Trigonal TiReS4 from first principles

This crystal was modelled from MoReS4 (P-3m1; itself made from MoS2 by substitution) by replacing Mo by W, then replacing W by Ti.

Method
The geometry is from PBE+D3(BJ) (VASP, 500 eV cutoff) under symmetry constraints.

Computing times, on virtual CPUs of a shared server
Method | k-points | One run
PBE+D3(BJ) (VASP) | 12×12×2 | 3.8 min on 16 CPUs
One run is the wall time to compute the 12-atom cell from scratch, at fixed geometry with those k-points, plus any analysis of its bands, orbitals and charges, which differs between methods.

A machine-learned potential finds that this structure, once disturbed, distorts and gains at least 27 meV per atom. The density of states is a broadened average over interpolated bands, and can be 20% or more from the value at the Fermi level itself. The orbitals' densities at the program's own Fermi level add up to more than the PBE+D3(BJ) density of states. Two such values in three are over 10% too low, and some by half. The formation energy's elemental references include the S8 molecule. The spins were started parallel, and another order may lie lower.

Structure
data_TiReS4
_symmetry_space_group_name_H-M 'P-3m1'
_symmetry_Int_Tables_number 164
_cell_length_a 3.261
_cell_length_b 3.261
_cell_length_c 23.112
_cell_angle_alpha 90
_cell_angle_beta 90
_cell_angle_gamma 120
loop_
_atom_site_label
_atom_site_fract_x
_atom_site_fract_y
_atom_site_fract_z
S1 0.6667 0.3333 0.0616
S2 0.6667 0.3333 0.1896
S3 0.3333 0.6667 0.4384
S4 0.3333 0.6667 0.3077
Ti1 0.6667 0.3333 0.374
Re1 0.3333 0.6667 0.1252

Properties
Method | Formation energy (eV/atom) | Spin moment per atom (μB) | Volume per atom (Å³) | Density of states within 0.4 eV of E_F (states/eV per atom)
PBE+D3(BJ) | −0.830 | 0.07 | 17.74 | 0.52

It has no band gap in PBE+D3(BJ), and the states at the Fermi level are mainly Re d and Ti d.